Monoclinic Hf7ZrSi8 from first principles

Hf7ZrSi8 was modelled from ZrSi (Cmcm) by replacing 87.5% of the Zr by Hf in an ordered pattern.

Method
VASP relaxed the cell in PBE, with PBE PAW potentials (Si, Zr_sv, Hf_pv), a 450 eV cutoff, Gaussian smearing of 0.1 eV. A copy was also relaxed with the machine-learned potential PET-OMat-S.

Computing times, on virtual CPUs of a shared server
Method | k-points | One run
PBE (VASP) | 5×5×4 | 3.9 min on 2 CPUs
PET-OMat-S | n/a | under 1 s on 1 CPU
One run is the wall time to compute the 16-atom cell from scratch, at fixed geometry with those k-points, plus any analysis of its bands, orbitals and charges, which differs between methods.

The density of states is a broadened average over interpolated bands, and can be 20% or more from the value at the Fermi level itself.

Structure
{"space_group": "C2 (No. 5)", "abc_angstrom": [8.357, 9.855, 7.453], "angles": [90, 116.49, 90], "sites": [["Si", "4c", 0.2505, 0.2044, 0.3745], ["Si", "4c", 0.2495, 0.704, 0.124], ["Si", "2b", 0, 0.5464, 0.5], ["Si", "2a", 0, 0.5455, 0], ["Si", "4c", 0.0004, 0.0455, 0.2498], ["Hf", "4c", 0.2502, 0.4793, 0.3747], ["Hf", "4c", 0.2498, 0.9791, 0.1245], ["Zr", "2b", 0, 0.2708, 0.5], ["Hf", "2a", 0, 0.2708, 0], ["Hf", "4c", 0.0006, 0.771, 0.2501]]}

Properties
Property | PBE | PET-OMat-S
Formation energy (eV/atom) | −0.828 | −0.829
Volume per atom (Å³) | 17.17 | 17.21
Bulk modulus (GPa) | n/a | 148
Density of states within 0.4 eV of E_F (states/eV per atom) | 0.32 | n/a

It has no band gap in PBE, and the states at the Fermi level are mainly Hf d.

Stability
At 0 K, PET-OMat-S finds no imaginary vibration in a supercell of 64 atoms.